Ni2Cu7Sn3 (Imm2)

The starting structure is that of Cu3Sn (Fm-3m), with 2/9 of the Cu replaced by Ni in one ordered arrangement.

Method
r2SCAN: meta-GGA DFT (our DFT code), gave the structure
HSE06: hybrid DFT (our DFT code), relaxed for itself
PBEsol: plane-wave DFT (our DFT code), relaxed for itself
MACE-MPA-0: machine-learned potential, relaxed for itself

Computing times, on virtual CPUs of a shared AMD EPYC server
Method | k-points | One run
r2SCAN (our DFT code) | 8×8×8 | 3 min on 2 CPUs
r2SCAN (VASP) | 8×8×8 | not given
PBEsol (our DFT code) | 8×8×8 | 3.1 min on 1 CPU
HLE17 (VASP) | 8×8×8 | not given
r2SCAN+rVV10 (our DFT code) | 8×8×8 | 89 s on 2 CPUs
HISS (our DFT code) | 8×8×8 | 2 min on 16 CPUs
HSE06 (our DFT code) | 8×8×8 | 2 min on 16 CPUs
MACE-MPA-0 | n/a | under 1 s on 1 CPU
PBEsol+DMFT (w2dynamics) | 10×10×10 | not given
One run is the wall time to compute the 12-atom cell from scratch, at fixed geometry with those k-points, plus any analysis of its bands, orbitals and charges, which differs between methods. DMFT's k-points and times are for primitive cells, which can have fewer atoms, and one run covers its bands and all the iterations of its loop.

The properties listed below are for a state with no moment on Ni. HSE06 tends to make a metal's bands too wide and its moments too large, so a GGA is often nearer to measurement. The density of states is a broadened average over interpolated bands, and can be 20% or more from the value at the Fermi level itself.

Structure
The crystal is orthorhombic (Imm2). Its primitive cell in extended XYZ format, in Å:
12
Lattice="-3.8822 0 0 0 0 -7.2865 1.9411 -5.7737 -3.6433" pbc="T T T"
Ni 0 -1.964 -5.453
Ni -1.941 -3.81 -9.096
Cu 0 0 -3.689
Cu -1.941 0 -5.435
Cu -1.941 0 -1.83
Cu -1.941 -1.909 -7.262
Cu 0 -1.862 -1.845
Cu 0 -3.865 -3.619
Cu -1.941 -3.912 -5.489
Sn 0 0 -7.195
Sn -1.941 -1.973 -3.69
Sn 0 -3.801 -7.333

Properties
Property | r2SCAN | HSE06 | PBEsol | MACE-MPA-0
Formation energy (eV/atom) | 0.009 | −0.078 | −0.048 | −0.033
Volume per atom (Å³) | 13.61 | 13.91 | 13.42 | 14.02
Bulk modulus (GPa) | n/a | n/a | n/a | 120
Density of states within 0.4 eV of E_F (states/eV per atom) | 0.34 | 0.26 | 0.36 | n/a

It has no band gap in r2SCAN. It has none in HISS or HSE06 either. Dynamical mean-field theory (PBEsol+DMFT in w2dynamics; U = 8.5 eV and J = 0.93 eV on Ni d) describes the paramagnet at 600 K. Such results depend on U and J. The paramagnet is a Fermi liquid. It has a mass enhancement of 1.1 and no large unscreened d moment.

Stability
At 0 K, MACE-MPA-0 finds no imaginary vibration in a supercell of 24 atoms.